Trigonal NaLiTlSb from first principles

This crystal was derived from RbLiTlSb (R3m) by replacing Rb by Na.

Method
VASP relaxed the cell in r2SCAN, with PBE PAW potentials (Li_sv, Na_pv, Sb, Tl_d), a 520 eV cutoff, Gaussian smearing of 0.1 eV. A copy was also relaxed with PBEsol (VASP), the machine-learned potential PET-OMat-S and WC (GPAW).

Computing times, on virtual CPUs of a shared Intel Xeon server
Method | k-points | One run
r2SCAN (VASP) | 10×10×10 | not given
PBEsol (VASP) | 10×10×10 | not given
WC (GPAW) | 10×10×10 | 3.8 min on 2 CPUs
SCAN (GPAW) | 10×10×10 | 15 min on 2 CPUs
HSE06 (VASP) | 10×10×10 | not given
PET-OMat-S | n/a | under 1 s on 1 CPU
One run is the wall time to compute the 4-atom cell from scratch, at fixed geometry with those k-points, plus any analysis of its bands, orbitals and charges, which differs between methods. HSE06 (VASP) takes its exact exchange from every second k-point along each axis.

The Fermi velocity is from interpolated bands, which at times puts it 10 to 20% too low. The density of states is a broadened average over interpolated bands, and can be 20% or more from the value at the Fermi level itself.

Properties
Property | r2SCAN | PBEsol | PET-OMat-S | WC
Formation energy (eV/atom) | −0.392 | −0.290 | n/a | −0.295
Volume per atom (Å³) | 29.20 | 27.19 | 28.91 | 27.12
Bulk modulus (GPa) | n/a | 18 | 15 | n/a
Density of states at E_F (states/eV per atom) | 0.08 | 0.23 | n/a | 0.24
Shear modulus (GPa) | n/a | 6 | 6 | n/a
Debye temperature from elasticity (K) | n/a | 121 | 122 | n/a
Highest phonon at Γ (cm⁻¹) | n/a | 354 | 334 | n/a
Mean Fermi velocity (10⁵ m/s) | n/a | 4.6 | n/a | 4.6

It has no band gap in r2SCAN, and the states at the Fermi level are mainly Sb p and Tl p. r2SCAN-L in the program VASP has no result, as it failed a test of convergence.

Stability
At 0 K, PBEsol finds no imaginary vibration at the zone centre, though PET-OMat-S finds a vibration that is very soft or unstable.

Structure
The crystal is trigonal, R3m (No. 160, hexagonal axes), with a = 4.692 Å, c = 18.379 Å. Its sites are Li 3a (0, 0, 0.2132); Na 3a (0, 0, 0.9871); Sb 3a (0, 0, 0.5529); Tl 3a (0, 0, 0.7857).